MnTe2 (C2/m)

MnTe2 was modelled from VTe2 (C2/m) by replacing V by Mn.

The geometry is from rev-vdW-DF2 (VASP, 500 eV cutoff) under symmetry constraints. Single-point runs followed with the hybrid HSE06 (VASP), r2SCAN+rVV10 (VASP) and BEEF-vdW (VASP).

Computing times, on virtual CPUs of a shared Intel Xeon server
Method | k-points | One run
rev-vdW-DF2 (VASP) | 9×9×4 | not given
BEEF-vdW (VASP) | 9×9×4 | not given
r2SCAN+rVV10 (VASP) | 9×9×4 | not given
HSE06 (VASP) | 8×8×4 | not given
PBEsol+DMFT (w2dynamics) | 10×10×6 | 6.6 min on 8 CPUs
One run is the wall time to compute the 9-atom cell from scratch, at fixed geometry with those k-points, plus any analysis of its bands, orbitals and charges, which differs between methods. HSE06 (VASP) takes its exact exchange from every second k-point along each axis. DMFT's k-points and times are for primitive cells, which can have fewer atoms, and one run covers its bands and all the iterations of its loop.

To within 0.02 Å, the relaxed crystal has the higher symmetry P-3m1. In a test of crystals so near a higher symmetry, about one in twenty had stopped over 1 meV per atom short of its minimum. The formation energy's elemental references include antiferromagnetic fcc Mn. HSE06 tends to make a metal's bands too wide and its moments too large, so a GGA is often nearer to measurement. BEEF-vdW is a GGA with nonlocal correlation for dispersion forces, fitted with surface chemistry in mind. The density of states is a broadened average over interpolated bands, and can be 20% or more from the value at the Fermi level itself. The spins were started parallel, and another order may lie lower.

data_MnTe2
_symmetry_space_group_name_H-M 'C2/m'
_symmetry_Int_Tables_number 12
_cell_length_a 6.588
_cell_length_b 3.805
_cell_length_c 6
_cell_angle_alpha 90
_cell_angle_beta 90.05
_cell_angle_gamma 90
loop_
_atom_site_label
_atom_site_fract_x
_atom_site_fract_y
_atom_site_fract_z
Mn1 0 0 0
Te1 0.3338 0 0.2536

Property | Method and value
Formation energy (eV/atom) | rev-vdW-DF2 gives −0.188
Spin moment per atom (μB) | rev-vdW-DF2 gives 0.95, HSE06 gives 1.05, r2SCAN+rVV10 gives 1.05, BEEF-vdW gives 1.01
Volume per atom (Å³) | rev-vdW-DF2 gives 25.07
Density of states within 0.4 eV of E_F (states/eV per atom) | rev-vdW-DF2 gives 0.73, HSE06 gives 0.31, r2SCAN+rVV10 gives 0.38, BEEF-vdW gives 0.63

It has no band gap in rev-vdW-DF2, and the states at the Fermi level are mainly Mn d and Te p. It has none in HSE06 either. Dynamical mean-field theory (PBEsol+DMFT in w2dynamics; U = 6 eV and J = 0.76 eV on Mn d; a static U of 2 eV on Te p) describes the paramagnet at 600 K. Such results depend on U and J, and some true Mott insulators stay metals. The paramagnet is a metal whose carriers scatter strongly off the large moments of Mn, so no mass enhancement is given. It has unscreened d moments of up to 3.1 μB.

A sample of this composition has been made, with a cell that fits Pa-3 (Tokuda et al., 2019).